Relaxed structures: ZrVSe4

The amount of As in ZrVSe4 was varied, by putting it in place of one Se atom (next to 1 V and 2 Zr) in cells of 24, 12 and 6 atoms. In each cell the atoms and the lattice relaxed.

ZrVSe4 (P2/m), spin-polarized, relaxed in r2SCAN+D3(BJ):
{"group": "P2/m", "cell": {"a": 6.055, "b": 3.604, "c": 6.252, "beta": 90.15}, "sites": [["Se", "2m", 0.2498, 0, 0.6503], ["Se", "2n", 0.2636, 0.5, 0.1791], ["V", "1f", 0, 0.5, 0.5], ["Zr", "1a", 0, 0, 0]]}

As substituting for Se (next to 1 V and 2 Zr) in ZrVSe4 (P2/m), 6.25% As, spin-polarized, relaxed in r2SCAN+D3(BJ):
24
Lattice="-6.226 0 -6.0248 6.2635 0 -6.0324 -0.0187 -7.1933 6.0286" pbc="T T T"
Se -1.089 -1.805 -7.636
Zr 0.005 -3.587 -6.064
V -3.093 -1.838 -6.004
V 3.152 -1.759 -6.008
Se -2.14 -3.619 -4.503
Se 4.063 -3.589 -4.524
Se -2.182 -0.007 -4.521
As 1.228 -5.395 -4.418
Se -5.104 -1.779 -4.435
Se 1.14 -1.818 -4.439
Se -1.106 -5.395 -1.587
Se 5.115 -5.395 -1.614
Se -1.107 -1.792 -1.608
Se -4.035 -7.18 -1.502
Se 2.176 -7.189 -1.522
Se -4.035 -3.61 -1.502
Se 2.176 -3.601 -1.522
Zr -0.012 -7.185 0.006
V -3.244 -5.395 0.033
V 3.109 -5.395 -0.012
Zr -0.012 -3.605 0.006
Zr -0.014 -0.009 -0.035
Se 4.086 -7.171 1.521
Se 1.112 -5.395 1.603

As substituting for Se (next to 1 V and 2 Zr) in ZrVSe4 (P2/m), 6.25% As, spin-polarized, relaxed in rVV10:
24
Lattice="-6.304 0 -6.0818 6.3244 0 -6.0714 -0.0102 -7.2697 6.0766" pbc="T T T"
Se -1.113 -1.835 -7.718
Zr 0.014 -3.619 -6.124
V -3.173 -1.961 -6.074
V 3.141 -1.674 -6.069
Se -2.163 -3.661 -4.515
Se 4.099 -3.608 -4.539
Se -5.155 -1.82 -4.468
Se 1.159 -1.815 -4.463
Se -2.216 -0.027 -4.545
As 1.223 -5.452 -4.428
Se 2.203 -7.26 -1.559
Se -1.1 -5.452 -1.637
Se 5.172 -5.452 -1.639
Se 2.203 -3.644 -1.559
Se -1.124 -1.8 -1.641
Se -4.06 -7.256 -1.518
Se -4.06 -3.648 -1.518
Zr -0.053 -7.251 0.006
V 3.187 -5.452 0.01
Zr -0.053 -3.653 0.006
Zr 0.003 -0.016 -0.048
V -3.306 -5.452 0.089
Se 4.141 -7.244 1.566
Se 1.134 -5.452 1.617

As substituting for Se (next to 1 V and 2 Zr) in ZrVSe4 (P2/m), 12.5% As, spin-polarized, relaxed in r2SCAN+D3(BJ):
12
Lattice="-0.0222 3.6098 6.0085 -0.0222 -3.6098 6.0085 6.223 -3.6098 -0.0075" pbc="T T T"
V 3.141 -1.805 0.052
Se 5.049 -5.415 4.41
Se 5.144 -1.805 4.368
Se 2.175 -3.577 4.502
Se 2.175 -0.032 4.502
Zr 6.174 -3.59 5.968
V 2.919 -1.805 6.029
Zr 6.174 -0.02 5.968
Se 4.039 -3.605 7.517
Se 4.039 -0.005 7.517
As 1.207 -1.805 7.616
Se 1.084 1.805 7.591

As substituting for Se (next to 1 V and 2 Zr) in ZrVSe4 (P2/m), 12.5% As, spin-polarized, relaxed in rVV10:
12
Lattice="-0.0306 3.6362 6.0935 -0.0306 -3.6362 6.0935 6.2805 -3.6362 -0.0161" pbc="T T T"
V 3.212 -1.818 0.07
Se 5.192 -1.818 4.402
Se 5.065 -5.454 4.458
Se 2.179 -3.609 4.543
Se 2.179 -0.027 4.543
Zr 6.232 -3.61 6.041
Zr 6.232 -0.026 6.041
V 2.913 -1.818 6.095
Se 4.066 -3.645 7.635
Se 4.066 0.009 7.635
As 1.216 -1.818 7.733
Se 1.075 1.818 7.719

As substituting for Se (next to 1 V and 2 Zr) in ZrVSe4 (P2/m), 25% As, spin-polarized, relaxed in r2SCAN+D3(BJ):
6
Lattice="0 3.5472 0 -0.0469 0 5.9592 6.2308 0 -0.033" pbc="T T T"
V 3.029 1.774 0.041
Se 4.072 0 1.496
As 1.212 1.774 1.606
Se 5.058 1.774 4.312
Se 2.137 0 4.42
Zr 6.159 0 5.887

As substituting for Se (next to 1 V and 2 Zr) in ZrVSe4 (P2/m), 25% As, spin-polarized, relaxed in rVV10:
6
Lattice="0 3.5887 0 -0.051 0 6.0714 6.3011 0 -0.0373" pbc="T T T"
V 3 1.794 0.091
Se 4.14 0 1.523
As 1.222 1.794 1.643
Se 5.143 1.794 4.35
Se 2.19 0 4.519
Zr 6.206 0 5.958
